Crystal record: CuGaSeTe (P-3m1)

CuGaSeTe was derived from InGaSeTe (P-3m1; itself made from InSe by substitution) by replacing In by Cu.

How was it computed?
PBE+D3(BJ): plane-wave DFT (GPAW), gave the structure

Computing times, on virtual CPUs of a shared server
Method | k-points | Work | Runs | Total CPU time
PBE+D3(BJ) (GPAW) | 10×10×2 | 6 cells of 8 atoms, relaxed | 46 | 76 min
This crystal was computed as one of a series. A total includes any relaxation, mostly from another method's geometry, and further runs for band edges, spin states, other properties or references, whose cells and meshes can differ.

A machine-learned potential finds that this structure, once disturbed, distorts and gains at least 165 meV per atom. The density of states is a broadened average over interpolated bands, and can be 20% or more from the value at the Fermi level itself.

Where are the atoms?
The crystal is trigonal (P-3m1). Its primitive cell in fractional coordinates:
a, b, c = 3.893, 3.893, 15.05 Å; α, β, γ = 90°, 90°, 120°
Ga 0.6667 0.3333 0.8255
Ga 0.3333 0.6667 0.1745
Se 0.6667 0.3333 0.0982
Se 0.3333 0.6667 0.9018
Cu 0.3333 0.6667 0.3329
Cu 0.6667 0.3333 0.6671
Te 0.3333 0.6667 0.5985
Te 0.6667 0.3333 0.4015

What does the calculation predict?
Property | PBE+D3(BJ)
Formation energy (eV/atom) | −0.046
Volume per atom (Å³) | 24.69
Density of states at E_F (states/eV per atom) | 0.61

It has no band gap in PBE+D3(BJ), and the states at the Fermi level are mainly Te p and Cu d.

What has been measured?
A sample of this composition has been made, with a cell that fits I-42d (Soepardjo, 2004).